NiAgAl5 (R3m)

This crystal was built from NiAgCu5 (R3m; itself made from Cu by substitution) by replacing Cu by Al.

How was it computed?
Structure relaxed by r2SCAN in our DFT code. Relaxed separately: the machine-learned potential PET-OMat-S.

Computing times, on virtual CPUs of a shared AMD EPYC server
Method | k-points | One run
r2SCAN (our DFT code) | 15×15×15 | 4.2 min on 1 CPU
r2SCAN (VASP) | 15×15×15 | not given
PET-OMat-S | n/a | under 1 s on 1 CPU
One run is the wall time to compute the 7-atom cell from scratch, at fixed geometry with those k-points, plus any analysis of its bands, orbitals and charges, which differs between methods.

The properties listed below are for a state with no moment on Ni. The density of states is a broadened average over interpolated bands, and can be 20% or more from the value at the Fermi level itself.

Where are the atoms?
The crystal is trigonal (R3m). Its primitive cell in extended XYZ format, in Å:
7
Lattice="-1.4069 -2.4369 0 1.4069 -2.4369 0 -1.4069 0.8123 15.5056" pbc="T T T"
Ni 0 -1.625 15.341
Al 0 -3.249 4.295
Al -1.407 -2.437 6.599
Al 0 -1.625 8.933
Al -1.407 -0.812 11.256
Al -1.407 -2.437 13.575
Ag 0 -1.625 2.022

What does the calculation predict?
Method | Formation energy (eV/atom) | Volume per atom (Å³) | Bulk modulus (GPa) | Density of states at E_F (states/eV per atom)
r2SCAN | −0.028 | 15.19 | n/a | 0.39
PET-OMat-S | −0.041 | 15.58 | 90 | n/a

It has no band gap in r2SCAN.

What is known of its stability?
At 0 K, PET-OMat-S finds no imaginary vibration in a supercell of 28 atoms.